Relaxed structures: LaCoO3

In LaCoO3, a fraction x of the Co atoms was replaced by Fe. Every composition used one cell of 10 atoms with 2 of these sites, and the atoms and the lattice relaxed.

LaCoO3 (R-3c), relaxed in r2SCAN (VASP):
{"group": "R-3c", "cell": {"a": 5.428, "c": 12.963}, "sites": [["Co", "6b", 0, 0, 0], ["La", "6a", 0, 0, 0.25], ["O", "18e", 0, 0.443, 0.25]]}

La2FeCoO6 (R-3), spin-polarized, relaxed in PBEsol (VASP):
{"group": "R-3", "cell": {"a": 5.444, "c": 13.045}, "sites": [["Co", "3a", 0, 0, 0], ["Fe", "3b", 0, 0, 0.5], ["La", "6c", 0, 0, 0.2492], ["O", "18f", 0.0061, 0.5571, 0.749]]}

LaFeO3 (R-3c), spin-polarized, unstable to distortion according to a learned potential, relaxed in r2SCAN (VASP):
{"group": "R-3c", "cell": {"a": 5.605, "c": 13.418}, "sites": [["Fe", "6b", 0, 0, 0], ["La", "6a", 0, 0, 0.25], ["O", "18e", 0, 0.4274, 0.25]]}
